Crystal record: BiInSe3 (C2/m)

The starting structure is that of Bi2Se3 (R-3m), with 1/2 of the Bi replaced by In in one ordered arrangement.

How was it computed?
The geometry is from PBE+D3(BJ) (Quantum ESPRESSO, 50 Ry cutoff) under symmetry constraints. Single-point runs followed with the hybrid HSE06@PBE (GPAW). Values from the machine-learned potential PET-OMat-S+D3(BJ) follow a separate relaxation.

Computing times, on virtual CPUs of a shared server
Method | k-points | One run
PBE+D3(BJ) (Quantum ESPRESSO) | 6×4×6 | 3 min on 8 CPUs
r2SCAN+D3(BJ) (VASP) | 6×4×6 | not given
HSE06@PBE (GPAW) | 3×2×3 | not given
PET-OMat-S+D3(BJ) | n/a | under 1 s on 1 CPU
One run is the wall time to compute the 10-atom cell from scratch, at fixed geometry with those k-points, plus any analysis of its bands, orbitals and charges, which differs between methods.

Spin-orbit coupling is left out of the properties listed below, though the crystal holds Bi.

What does the calculation predict?
Band gap (eV): PBE+D3(BJ) gives 0.45, HSE06@PBE gives 0.75
Formation energy (eV/atom): PBE+D3(BJ) gives −0.443, PET-OMat-S+D3(BJ) gives −0.449
Volume per atom (Å³): PBE+D3(BJ) gives 26.60, PET-OMat-S+D3(BJ) gives 26.58
Bulk modulus (GPa): PET-OMat-S+D3(BJ) gives 36

In PBE+D3(BJ) the gap is direct; the valence edge is mainly Se p; the conduction edge is mainly Se p, Bi p and In s.

What has been measured?
The measured band gap is 0.85 eV (quoted by Shi et al., 2020; on samples of about this composition whose sites are disordered), while HSE06@PBE gives 0.75 eV.

What is known of its stability?
At 0 K, local-orbital LDA in the program CP2K finds no imaginary vibration at the zone centre.

Where are the atoms?
data_BiInSe3
_symmetry_space_group_name_H-M 'C2/m'
_symmetry_Int_Tables_number 12
_cell_length_a 18.818
_cell_length_b 4.043
_cell_length_c 7.049
_cell_angle_alpha 90
_cell_angle_beta 97.24
_cell_angle_gamma 90
loop_
_atom_site_label
_atom_site_fract_x
_atom_site_fract_y
_atom_site_fract_z
Se1 0.254 0 0.2777
Se2 0.0692 0 0.8492
Se3 0.5733 0 0.3648
In1 0.1497 0 0.5496
Bi1 0.6508 0 0.0504